Relaxed structures: DyRu2Si2

In DyRu2Si2, a fraction x of the Ru atoms was replaced by Ir. Every composition used one cell of 10 atoms with 4 of these sites, and the atoms and the lattice relaxed.

DyRu2Si2 (Fmmm), spin-polarized, relaxed in PBEsol (VASP):
{"group": "Fmmm", "cell": {"a": 5.845, "b": 5.846, "c": 9.518}, "sites": [["Dy", "4a", 0, 0, 0], ["Ru", "8f", 0.25, 0.25, 0.25], ["Si", "8i", 0, 0, 0.3691]]}
